Relaxed structures: SnGe2

In SnGe2, one Sn atom in 12 (next to 1 Ge and 3 Sn) was replaced by Si, In or Sb. All runs used one cell of 36 atoms, in which the atoms and the lattice relaxed.

SnGe2 (Cm), relaxed in r2SCAN:
{"group": "Cm", "cell": {"a": 15.758, "b": 4.199, "c": 10.063, "beta": 105.84}, "sites": [["Ge", "2a", 0.0832, 0.5, 0.0969], ["Ge", "2a", 0.0961, 0, 0.2401], ["Ge", "2a", 0.1411, 0.5, 0.7096], ["Ge", "2a", 0.1987, 0.5, 0.9659], ["Ge", "2a", 0.2363, 0, 0.4282], ["Ge", "2a", 0.2483, 0.5, 0.5699], ["Ge", "2a", 0.2869, 0, 0.0361], ["Ge", "2a", 0.4731, 0.5, 0.3543], ["Sn", "2a", 0.0431, 0, 0.6241], ["Sn", "2a", 0.3669, 0, 0.3027], ["Sn", "2a", 0.4047, 0.5, 0.7454], ["Sn", "2a", 0.4215, 0, 0.9268]]}

SnGe2 (Cm), relaxed in PBEsol:
{"group": "Cm", "cell": {"a": 15.713, "b": 4.19, "c": 10.041, "beta": 105.82}, "sites": [["Ge", "2a", 0.0833, 0.5, 0.0966], ["Ge", "2a", 0.0966, 0, 0.2392], ["Ge", "2a", 0.141, 0.5, 0.7102], ["Ge", "2a", 0.1988, 0.5, 0.966], ["Ge", "2a", 0.2363, 0, 0.4289], ["Ge", "2a", 0.248, 0.5, 0.57], ["Ge", "2a", 0.2866, 0, 0.0369], ["Ge", "2a", 0.4733, 0.5, 0.353], ["Sn", "2a", 0.043, 0, 0.6231], ["Sn", "2a", 0.3669, 0, 0.3037], ["Sn", "2a", 0.4048, 0.5, 0.745], ["Sn", "2a", 0.4214, 0, 0.9274]]}

Si substituting for Sn (next to 1 Ge and 3 Sn) in SnGe2 (Cm), 1 in 12, relaxed in r2SCAN:
36
Lattice="-2.7496 0 9.6214 -7.8325 -6.2728 -0.0095 7.8325 -6.2728 0.0095" pbc="T T T"
Ge 4.429 -8.352 0.322
Ge -3.443 -6.273 0.346
Ge 4.429 -4.194 0.322
Ge 1.025 -10.466 0.917
Ge 1.046 -6.273 0.944
Ge 1.025 -2.08 0.917
Ge 0.847 -8.36 2.317
Ge -7.008 -6.273 2.313
Ge 0.847 -4.186 2.317
Sn -2.909 -10.446 2.895
Sn -2.92 -6.273 2.915
Sn -2.909 -2.1 2.895
Ge -1.391 -8.359 3.409
Ge -1.391 -4.187 3.409
Ge 6.413 -6.273 3.456
Ge -5.316 -6.273 4.11
Ge 2.546 -8.369 4.151
Ge 2.546 -4.177 4.151
Ge -5.537 -8.341 5.483
Ge -5.537 -4.204 5.483
Ge 2.452 -6.273 5.583
Sn -1.026 -8.346 6.007
Sn -1.026 -4.2 6.007
Sn -9.037 -6.273 6.072
Ge 0.213 -10.479 6.834
Ge 0.315 -6.273 6.84
Ge 0.213 -2.067 6.834
Sn -3.544 -8.357 7.163
Si 4.267 -6.273 7.192
Sn -3.544 -4.188 7.163
Sn -3.756 -10.555 8.798
Sn -3.756 -1.99 8.798
Sn -3.777 -6.273 8.936
Ge -7.368 -8.369 9.288
Ge 0.458 -6.273 9.307
Ge -7.368 -4.176 9.288

Si substituting for Sn (next to 1 Ge and 3 Sn) in SnGe2 (Cm), 1 in 12, relaxed in PBEsol:
36
Lattice="-2.7393 0 9.6033 -7.811 -6.2631 -0.0118 7.811 -6.2631 0.0118" pbc="T T T"
Ge 4.415 -8.34 0.327
Ge 4.415 -4.187 0.327
Ge -3.443 -6.263 0.352
Ge 1.022 -10.448 0.913
Ge 1.045 -6.263 0.942
Ge 1.022 -2.078 0.913
Ge 0.854 -8.347 2.307
Ge -6.981 -6.263 2.299
Ge 0.854 -4.179 2.307
Sn -2.904 -10.429 2.896
Sn -2.913 -6.263 2.918
Sn -2.904 -2.097 2.896
Ge -1.382 -8.347 3.394
Ge 6.401 -6.263 3.445
Ge -1.382 -4.18 3.394
Ge -5.302 -6.263 4.104
Ge 2.535 -8.356 4.15
Ge 2.535 -4.17 4.15
Ge -5.524 -8.328 5.472
Ge -5.524 -4.198 5.472
Ge 2.449 -6.263 5.572
Sn -1.017 -8.331 5.989
Sn -1.017 -4.195 5.989
Sn -9.013 -6.263 6.053
Ge 0.211 -10.464 6.827
Ge 0.32 -6.263 6.831
Ge 0.211 -2.062 6.827
Sn -3.53 -8.34 7.147
Sn -3.53 -4.186 7.147
Si 4.258 -6.263 7.18
Sn -3.744 -10.538 8.782
Sn -3.744 -1.988 8.782
Sn -3.768 -6.263 8.927
Ge -7.345 -8.358 9.27
Ge 0.462 -6.263 9.291
Ge -7.345 -4.168 9.27

In substituting for Sn (next to 1 Ge and 3 Sn) in SnGe2 (Cm), 1 in 12, relaxed in r2SCAN:
36
Lattice="-2.7727 0 9.7218 -7.9088 -6.2259 -0.0126 7.9088 -6.2259 0.0126" pbc="T T T"
Ge 4.447 -8.302 0.38
Ge -3.457 -6.226 0.351
Ge 4.447 -4.15 0.38
Ge 1.059 -10.377 0.934
Ge 1.043 -6.226 0.935
Ge 1.059 -2.074 0.934
Ge 0.841 -8.308 2.335
Ge -7.033 -6.226 2.329
Ge 0.841 -4.144 2.335
Sn -2.944 -6.226 2.941
Sn -2.958 -10.398 2.955
Sn -2.958 -2.054 2.955
Ge -1.409 -8.312 3.447
Ge -1.409 -4.139 3.447
Ge 6.542 -6.226 3.468
Ge 2.531 -8.28 4.158
Ge -5.341 -6.226 4.165
Ge 2.531 -4.172 4.158
Ge -5.552 -8.32 5.537
Ge -5.552 -4.132 5.537
Ge 2.309 -6.226 5.555
Sn -1.063 -8.317 6.064
Sn -8.973 -6.226 6.059
Sn -1.063 -4.135 6.064
Ge 0.289 -10.386 6.897
Ge 0.243 -6.226 6.903
Ge 0.289 -2.066 6.897
In 4.334 -6.226 7.14
Sn -3.573 -8.369 7.241
Sn -3.573 -4.083 7.241
Sn -3.81 -6.226 9.004
Sn -3.814 -10.473 9.053
Sn -3.814 -1.978 9.053
Ge -7.44 -8.304 9.373
Ge 0.457 -6.226 9.393
Ge -7.44 -4.148 9.373

In substituting for Sn (next to 1 Ge and 3 Sn) in SnGe2 (Cm), 1 in 12, relaxed in PBEsol:
36
Lattice="-2.7589 0 9.704 -7.8865 -6.2105 -0.0175 7.8865 -6.2105 0.0175" pbc="T T T"
Ge 4.429 -8.279 0.394
Ge -3.45 -6.21 0.355
Ge 4.429 -4.142 0.394
Ge 1.063 -10.353 0.929
Ge 1.036 -6.21 0.929
Ge 1.063 -2.068 0.929
Ge 0.846 -8.288 2.322
Ge -6.992 -6.21 2.315
Ge 0.846 -4.133 2.322
Sn -2.934 -6.21 2.941
Sn -2.951 -10.376 2.96
Sn -2.951 -2.045 2.96
Ge -1.4 -8.294 3.431
Ge -1.4 -4.127 3.431
Ge 6.537 -6.21 3.452
Ge 2.519 -8.258 4.156
Ge -5.321 -6.21 4.165
Ge 2.519 -4.163 4.156
Ge -5.531 -8.302 5.527
Ge 2.291 -6.21 5.55
Ge -5.531 -4.119 5.527
Sn -1.058 -8.298 6.045
Sn -8.937 -6.21 6.03
Sn -1.058 -4.123 6.045
Ge 0.292 -10.359 6.89
Ge 0.234 -6.21 6.902
Ge 0.292 -2.062 6.89
In 4.328 -6.21 7.106
Sn -3.558 -8.365 7.233
Sn -3.558 -4.056 7.233
Sn -3.8 -10.473 9.044
Sn -3.796 -6.21 8.982
Sn -3.8 -1.948 9.044
Ge -7.408 -8.283 9.35
Ge 0.459 -6.21 9.382
Ge -7.408 -4.138 9.35

Sb substituting for Sn (next to 1 Ge and 3 Sn) in SnGe2 (Cm), 1 in 12, relaxed in r2SCAN:
36
Lattice="-2.7584 0 9.6672 -7.863 -6.342 -0.0112 7.863 -6.342 0.0112" pbc="T T T"
Ge -3.45 -6.342 0.343
Ge 4.394 -8.449 0.35
Ge 4.394 -4.235 0.35
Ge 1.063 -10.582 0.962
Ge 1.05 -6.342 0.951
Ge 1.063 -2.102 0.962
Ge 0.854 -8.45 2.311
Ge -7.02 -6.342 2.318
Ge 0.854 -4.234 2.311
Sn -2.922 -10.554 2.92
Sn -2.927 -6.342 2.924
Sn -2.922 -2.13 2.92
Ge -1.395 -8.449 3.413
Ge 6.436 -6.342 3.42
Ge -1.395 -4.236 3.413
Ge 2.543 -8.481 4.147
Ge -5.33 -6.342 4.138
Ge 2.543 -4.203 4.147
Ge -5.555 -8.444 5.493
Ge 2.301 -6.342 5.47
Ge -5.555 -4.24 5.493
Sn -1.037 -8.448 6.024
Sn -8.861 -6.342 6.005
Sn -1.037 -4.236 6.024
Ge 0.245 -10.553 6.883
Ge 0.257 -6.342 6.878
Ge 0.245 -2.131 6.883
Sn -3.561 -8.438 7.184
Sb 4.301 -6.342 7.229
Sn -3.561 -4.246 7.184
Sn -3.785 -10.519 8.976
Sn -3.783 -6.342 8.964
Sn -3.785 -2.165 8.976
Ge -7.389 -8.449 9.346
Ge -7.389 -4.235 9.346
Ge 0.462 -6.342 9.353

Sb substituting for Sn (next to 1 Ge and 3 Sn) in SnGe2 (Cm), 1 in 12, relaxed in PBEsol:
36
Lattice="-2.7463 0 9.6455 -7.8414 -6.3271 -0.0148 7.8414 -6.3271 0.0148" pbc="T T T"
Ge -3.443 -6.327 0.35
Ge 4.378 -8.43 0.361
Ge 4.378 -4.224 0.361
Ge 1.048 -6.327 0.945
Ge 1.059 -10.556 0.958
Ge 1.059 -2.098 0.958
Ge 0.863 -8.43 2.3
Ge -6.997 -6.327 2.304
Ge 0.863 -4.224 2.3
Sn -2.915 -10.527 2.922
Sn -2.92 -6.327 2.927
Sn -2.915 -2.127 2.922
Ge -1.384 -8.428 3.394
Ge 6.419 -6.327 3.408
Ge -1.384 -4.227 3.394
Ge 2.535 -8.462 4.145
Ge -5.319 -6.327 4.128
Ge 2.535 -4.192 4.145
Ge -5.545 -8.422 5.479
Ge 2.3 -6.327 5.46
Ge -5.545 -4.232 5.479
Sn -1.023 -8.426 6
Sn -8.834 -6.327 5.983
Sn -1.023 -4.228 6
Ge 0.241 -10.529 6.877
Ge 0.262 -6.327 6.868
Ge 0.241 -2.125 6.877
Sn -3.544 -8.414 7.157
Sb 4.292 -6.327 7.22
Sn -3.544 -4.24 7.157
Sn -3.77 -6.327 8.945
Sn -3.773 -10.486 8.956
Sn -3.773 -2.168 8.956
Ge -7.362 -8.429 9.326
Ge 0.468 -6.327 9.334
Ge -7.362 -4.225 9.326
